Computed properties of ZrGe5As8 (I-4)

ZrGe5As8 was built from Zr3N4 (I-43d) by replacing 83.3% of the Zr by Ge in an ordered pattern, then replacing N by As.

Method
VASP relaxed the cell in r2SCAN, with PBE PAW potentials (Ge_d, As, Zr_sv), a 520 eV cutoff, Gaussian smearing of 0.1 eV. A copy was also relaxed with PBEsol (Quantum ESPRESSO) and the machine-learned potential PET-MAD-S 1.6.

Computing times, on virtual CPUs of a shared Intel Xeon server
Method | k-points | One run
r2SCAN (VASP) | 5×5×5 | not given
r2SCAN (GPAW) | 5×5×5 | 6.3 min on 8 CPUs
PBEsol (Quantum ESPRESSO) | 5×5×5 | not given
OFR2 (VASP) | 5×5×5 | not given
revTPSS (VASP) | 5×5×5 | not given
HSE06 (VASP) | 3×3×3 | not given
PET-MAD-S 1.6 | n/a | under 1 s on 1 CPU
One run is the wall time to compute the 14-atom cell from scratch, at fixed geometry with those k-points, plus any analysis of its bands, orbitals and charges, which differs between methods.

An atom moved by 0.9 Å as the cell relaxed, so its bonds may not be those that it was built with. The cell's proportions changed by 26% as it relaxed. A machine-learned potential finds that this structure, once disturbed, distorts and gains at least 21 meV per atom. The density of states is a broadened average over interpolated bands, and can be 20% or more from the value at the Fermi level itself.

Structure
The crystal is tetragonal (I-4). Its primitive cell in POSCAR format:
ZrGe5As8
1.0
-3.666 4.6289 4.6289
3.666 -4.6289 4.6289
3.666 4.6289 -4.6289
As Ge Zr
8 5 1
Direct
0.0221 0.441 0.9917
0.0507 0.5811 0.559
0.4779 0.4696 0.4189
0.4493 0.0083 0.5304
0.9426 0.0361 0.5245
0.5116 0.4755 0.9181
0.5574 0.0819 0.0935
0.9884 0.9065 0.9639
0.3998 0.6603 0.7536
0.5933 0.7395 0.3397
0.1002 0.8537 0.2605
0.9067 0.2464 0.1463
0.25 0.125 0.875
0.75 0.375 0.625

Properties
Property | r2SCAN | PBEsol | PET-MAD-S 1.6
Formation energy (eV/atom) | 0.036 | 0.043 | 0.041
Volume per atom (Å³) | 22.44 | 21.85 | 22.56
Density of states within 0.4 eV of E_F (states/eV per atom) | 0.29 | 0.35 | n/a

It has no band gap in r2SCAN.

Stability
At 0 K, PET-MAD-S 1.6 finds it unstable, with imaginary vibration at the zone centre (down to 42i cm⁻¹). In r2SCAN it is unstable against its elements.